Crystal record: Ti5S2Se4Te4 (P3m1)

Ti5S2Se4Te4 was built from Pt5S2Se4Te4 (P3m1; itself made from PtSe2 by substitution) by replacing Pt by Sn, then replacing Sn by Ti.

Method
Structure relaxed by rev-vdW-DF2 in the program VASP. Also run on that structure: the hybrid HSE06 (VASP).

Computing times, on virtual CPUs of a shared AMD EPYC server
Method | k-points | One run
rev-vdW-DF2 (VASP) | 10×10×1 | not given
HSE06 (VASP) | 10×10×1 | not given
PBEsol+DMFT (w2dynamics) | 10×10×1 | 16 min on 16 CPUs
One run is the wall time to compute the 15-atom cell from scratch, at fixed geometry with those k-points, plus any analysis of its bands, orbitals and charges, which differs between methods. HSE06 (VASP) takes its exact exchange from every second k-point along each axis. DMFT's k-points and times are for primitive cells, which can have fewer atoms, and one run covers its bands and all the iterations of its loop.

The formation energy's elemental references include the S8 molecule. HSE06 tends to make a metal's bands too wide and its moments too large, so a GGA is often nearer to measurement. The density of states is a broadened average over interpolated bands, and can be 20% or more from the value at the Fermi level itself.

Structure
The crystal is trigonal (P3m1). Its primitive cell in extended XYZ format, in Å:
15
Lattice="3.5736 0 0 -1.7868 3.0948 0 0 0 31.34" pbc="T T T"
S 0 0 10.883
S 1.787 1.032 20.055
Se 0 0 4.909
Se 1.787 1.032 1.993
Se 1.787 1.032 7.964
Se 0 0 17.173
Te 1.787 1.032 14.007
Te 0 0 23.044
Te 0 0 30.006
Te 1.787 1.032 26.667
Ti 0 2.063 0.535
Ti 0 2.063 6.438
Ti 0 2.063 12.11
Ti 0 2.063 18.74
Ti 0 2.063 24.857

Properties
Method | Formation energy (eV/atom) | Volume per atom (Å³) | Density of states within 0.4 eV of E_F (states/eV per atom)
rev-vdW-DF2 | −1.037 | 23.11 | 0.50
HSE06 | n/a | n/a | 0.27

It has no band gap in rev-vdW-DF2, and the states at the Fermi level are mainly Ti d. It has none in HSE06 either. Dynamical mean-field theory (PBEsol+DMFT in w2dynamics; U = 3.7 eV and J = 0.57 eV on Ti d; a static U of 3 eV on S p and 3 eV on Se p and 2 eV on Te p) describes the paramagnet at 600 K. Such results depend on U and J, and some true Mott insulators stay metals. The paramagnet is a Fermi liquid. It has a mass enhancement of 1.1 and no large unscreened d moment.